Orthorhombic CuCrSi2O6 from first principles

The starting structure is that of LiFeSi2O6 (C222), with Fe replaced by Cr, and Li replaced by Cu.

Method
VASP relaxed the atoms and the lattice in PBE+U, with PBE PAW potentials (O, Si, Cr_pv, Cu), a 520 eV cutoff, Gaussian smearing of 0.05 eV, U = 3.7 eV on Cr d and 5×5×5 k-points along the computed cell's own vectors. r2SCAN was run once at that geometry, with no U, from the same starting spins. Its potential for Cr has the 3p shell in the core. The spins are collinear and spin–orbit coupling is left out, so no moment has an orbital part. An atom's moment is the part within a sphere round it, so the atoms' moments needn't add up to the cell's. In a test, such moments on V to Ni lay typically 0.2 to 0.4 μB from measured ordered moments. In a test, a search of spin orders like the one below ended with antiparallel spins for three in four known antiferromagnets, and with parallel ones for seven in eight ferromagnets.

Computing times, on virtual CPUs of a shared server
Method | k-points | Work | Runs | Total CPU time
PBE+U (VASP) | 5×5×5 | 1 cell of 10 atoms, relaxed | 8 | 97 min
r2SCAN (VASP) | 5×5×5 | 1 cell of 10 atoms, fixed geometry | 1 | 12 min
A total includes any relaxation, mostly from another method's geometry, and further runs for band edges, spin states, other properties or references, whose cells and meshes can differ.

The PBE+U formation energy is against the pure elements, each relaxed by the same method but with no U on Cr. It includes the fitted corrections of Wang et al. (2021) that the Materials Project uses: −0.687 eV for each O and −1.999 eV for each Cr. In a test on known compounds, such values lay typically 0.05 eV per atom from measured enthalpies, and over 0.18 in one case of ten. It doesn't show whether the crystal is stable against other compounds.

Results
Property | Method and value
Net spin moment of the 10-atom cell | PBE+U gives 3.00 μB, r2SCAN gives 3.00 μB
Formation energy | PBE+U gives −2.435 eV/atom
Volume | PBE+U gives 14.64 Å³ per atom

In PBE+U the state given has parallel spins, and a gap at the computed k-points. Its spins started with sizes of 4 μB on Cr and 1 μB on Cu. The crystal was first relaxed from a start with parallel spins, and two other patterns of signs were then tried at that geometry. The first state is the one given. The nearest other had antiparallel spins that cancel, and lay 4 meV per atom of Cr above it. So small a difference leaves the true order open. The relaxation kept the symmetry of the atoms and their starting spins. Any distortions of under 0.02 Å were then averaged out.

Structure
The crystal is orthorhombic (C222). Its 10-atom cell in extended XYZ format, in Å:
10
Lattice="2.7021 -5.1438 0 2.7021 5.1438 0 0 0 5.2658" pbc="T T T"
O 1.44 1.216 0.811
O 3.964 1.216 4.455
O 2.702 2.67 2.633
O 2.702 -2.67 2.633
O 1.44 -1.216 4.455
O 3.964 -1.216 0.811
Si 1.351 -2.572 3.546
Si 1.351 2.572 1.72
Cr 2.702 0 0
Cu 0 0 0

Spin moments in μB, in the same order of atoms:
PBE+U: −0.02 −0.02 0.00 0.00 −0.02 −0.02 0.00 0.00 3.08 −0.16
r2SCAN: 0.00 0.00 0.00 0.00 0.00 0.00 0.01 0.01 3.00 −0.15